Relaxed structures: ScAuZnAl

Films of ScAuZnAl with (110) faces were cut to different thicknesses. Each has the bulk's composition, and bare surfaces. The in-plane lattice was held at the bulk's, and all atoms relaxed.

ScAuZnAl (F-43m), relaxed in PBEsol:
{"group": "F-43m", "cell": {"a": 6.423}, "sites": [["Al", "4b", 0, 0, 0.5], ["Au", "4c", 0.25, 0.25, 0.25], ["Sc", "4a", 0, 0, 0], ["Zn", "4d", 0.25, 0.25, 0.75]]}

ScAuZnAl (F-43m), relaxed in r2SCAN+D3(BJ)-ATM+SOC:
{"group": "F-43m", "cell": {"a": 6.426}, "sites": [["Al", "4b", 0, 0, 0.5], ["Au", "4c", 0.25, 0.25, 0.25], ["Sc", "4a", 0, 0, 0], ["Zn", "4d", 0.25, 0.25, 0.75]]}

The (110) surface of ScAuZnAl (F-43m), 4.5 Å film, relaxed in r2SCAN:
8
Lattice="6.4586 0 0 0 4.5669 0 0 0 15.2711" pbc="T T F"
Zn 1.414 0 6.098
Sc 3.252 2.283 6.476
Au 4.978 0 6.563
Al 0.044 2.283 6.61
Al 3.274 0 8.662
Au 1.748 2.283 8.708
Sc 0.023 0 8.795
Zn 4.643 2.283 9.173

The (110) surface of ScAuZnAl (F-43m), 4.5 Å film, relaxed in PBEsol:
8
Lattice="6.4231 0 0 0 4.5418 0 0 0 15.2711" pbc="T T F"
Zn 1.441 0 6.159
Sc 3.24 2.271 6.491
Au 4.932 0 6.569
Al 0.023 2.271 6.622
Al 3.234 0 8.649
Au 1.72 2.271 8.702
Sc 0.028 0 8.78
Zn 4.652 2.271 9.112

The (110) surface of ScAuZnAl (F-43m), 4.5 Å film, relaxed in r2SCAN+D3(BJ)-ATM+SOC:
8
Lattice="6.4258 0 0 0 4.5437 0 0 0 15.2711" pbc="T T F"
Zn 1.391 0 6.078
Sc 3.241 2.272 6.443
Au 4.97 0 6.595
Al 0.037 2.272 6.63
Al 3.25 0 8.641
Au 1.757 2.272 8.676
Sc 0.028 0 8.828
Zn 4.604 2.272 9.193

The (110) surface of ScAuZnAl (F-43m), 6.8 Å film, relaxed in r2SCAN:
12
Lattice="6.4586 0 0 0 4.5669 0 0 0 17.5422" pbc="T T F"
Zn 1.337 0 5.979
Sc 3.178 2.283 6.432
Al 0.089 2.283 6.549
Au 4.877 0 6.712
Sc 0.216 0 8.771
Al 3.225 0 8.771
Au 1.791 2.283 8.771
Zn 4.871 2.283 8.771
Au 4.877 0 10.83
Al 0.089 2.283 10.993
Sc 3.178 2.283 11.11
Zn 1.337 0 11.563

The (110) surface of ScAuZnAl (F-43m), 6.8 Å film, relaxed in PBEsol:
12
Lattice="6.4231 0 0 0 4.5418 0 0 0 17.5422" pbc="T T F"
Zn 1.386 0 6.072
Sc 3.179 2.271 6.454
Al 0.066 2.271 6.557
Au 4.839 0 6.709
Sc 0.182 0 8.771
Al 3.186 0 8.771
Au 1.762 2.271 8.771
Zn 4.834 2.271 8.771
Au 4.839 0 10.833
Al 0.066 2.271 10.985
Sc 3.179 2.271 11.088
Zn 1.386 0 11.47

The (110) surface of ScAuZnAl (F-43m), 6.8 Å film, relaxed in r2SCAN+D3(BJ)-ATM+SOC:
12
Lattice="6.4258 0 0 0 4.5437 0 0 0 17.5422" pbc="T T F"
Zn 1.324 0 5.974
Sc 3.167 2.272 6.43
Al 0.08 2.272 6.561
Au 4.861 0 6.723
Sc 0.217 0 8.771
Al 3.212 0 8.771
Au 1.79 2.272 8.771
Zn 4.835 2.272 8.771
Au 4.861 0 10.819
Al 0.08 2.272 10.981
Sc 3.167 2.272 11.113
Zn 1.324 0 11.568

The (110) surface of ScAuZnAl (F-43m), 9.1 Å film, relaxed in r2SCAN:
16
Lattice="6.4586 0 0 0 4.5669 0 0 0 19.8133" pbc="T T F"
Zn 1.345 0 5.947
Al 0.063 2.283 6.539
Sc 3.117 2.283 6.459
Au 4.796 0 6.644
Sc 0.157 0 8.668
Zn 4.877 2.283 8.731
Al 3.263 0 8.785
Au 1.759 2.283 8.896
Au 4.989 0 10.917
Al 0.034 2.283 11.028
Zn 1.648 0 11.082
Sc 3.386 2.283 11.145
Au 1.567 2.283 13.169
Al 3.292 0 13.274
Sc 6.346 0 13.354
Zn 4.574 2.283 13.866

The (110) surface of ScAuZnAl (F-43m), 9.1 Å film, relaxed in PBEsol:
16
Lattice="6.4231 0 0 0 4.5418 0 0 0 19.8133" pbc="T T F"
Zn 1.388 0 6.022
Sc 3.116 2.271 6.481
Al 0.056 2.271 6.554
Au 4.776 0 6.655
Sc 0.137 0 8.692
Zn 4.846 2.271 8.74
Al 3.224 0 8.776
Au 1.726 2.271 8.888
Au 4.937 0 10.925
Al 0.013 2.271 11.037
Zn 1.634 0 11.074
Sc 3.349 2.271 11.121
Au 1.565 2.271 13.158
Al 3.268 0 13.259
Sc 6.328 0 13.332
Zn 4.6 2.271 13.791

The (110) surface of ScAuZnAl (F-43m), 9.1 Å film, relaxed in r2SCAN+D3(BJ)-ATM+SOC:
16
Lattice="6.4258 0 0 0 4.5437 0 0 0 19.8133" pbc="T T F"
Zn 1.322 0 5.948
Al 0.05 2.272 6.546
Sc 3.103 2.272 6.465
Au 4.781 0 6.666
Sc 0.163 0 8.677
Zn 4.851 2.272 8.735
Al 3.251 0 8.79
Au 1.757 2.272 8.899
Au 4.97 0 10.914
Al 0.038 2.272 11.023
Zn 1.638 0 11.078
Sc 3.376 2.272 11.137
Au 1.568 2.272 13.147
Al 3.263 0 13.268
Sc 6.316 0 13.348
Zn 4.535 2.272 13.865

The (110) surface of ScAuZnAl (F-43m), 11.4 Å film, relaxed in r2SCAN:
20
Lattice="6.4586 0 0 0 4.5669 0 0 0 22.0844" pbc="T T F"
Zn 1.322 0 5.943
Sc 3.107 2.283 6.443
Al 0.045 2.283 6.495
Au 4.795 0 6.643
Sc 0.109 0 8.72
Zn 4.875 2.283 8.669
Al 3.244 0 8.765
Au 1.691 2.283 8.809
Zn 1.679 0 11.042
Au 4.978 0 11.042
Al 0.065 2.283 11.042
Sc 3.34 2.283 11.042
Al 3.244 0 13.319
Au 1.691 2.283 13.276
Sc 0.109 0 13.365
Zn 4.875 2.283 13.416
Au 4.795 0 15.441
Al 0.045 2.283 15.59
Sc 3.107 2.283 15.641
Zn 1.322 0 16.142

The (110) surface of ScAuZnAl (F-43m), 11.4 Å film, relaxed in PBEsol:
20
Lattice="6.4231 0 0 0 4.5418 0 0 0 22.0844" pbc="T T F"
Zn 1.365 0 6.024
Al 0.039 2.271 6.515
Sc 3.109 2.271 6.48
Au 4.777 0 6.66
Sc 0.096 0 8.742
Zn 4.848 2.271 8.693
Al 3.21 0 8.765
Au 1.669 2.271 8.82
Zn 1.666 0 11.042
Au 4.925 0 11.042
Al 0.05 2.271 11.042
Sc 3.309 2.271 11.042
Sc 0.096 0 13.343
Al 3.21 0 13.32
Au 1.669 2.271 13.264
Zn 4.848 2.271 13.392
Au 4.777 0 15.424
Al 0.039 2.271 15.569
Sc 3.109 2.271 15.604
Zn 1.365 0 16.06

The (110) surface of ScAuZnAl (F-43m), 11.4 Å film, relaxed in r2SCAN+D3(BJ)-ATM+SOC:
20
Lattice="6.4258 0 0 0 4.5437 0 0 0 22.0844" pbc="T T F"
Zn 1.302 0 5.949
Al 0.036 2.272 6.509
Sc 3.093 2.272 6.454
Au 4.78 0 6.669
Sc 0.112 0 8.735
Zn 4.849 2.272 8.679
Al 3.229 0 8.774
Au 1.687 2.272 8.819
Zn 1.674 0 11.042
Au 4.953 0 11.042
Al 0.064 2.272 11.042
Sc 3.326 2.272 11.042
Sc 0.112 0 13.35
Al 3.229 0 13.311
Au 1.687 2.272 13.265
Zn 4.849 2.272 13.405
Au 4.78 0 15.415
Al 0.036 2.272 15.575
Sc 3.093 2.272 15.63
Zn 1.302 0 16.135
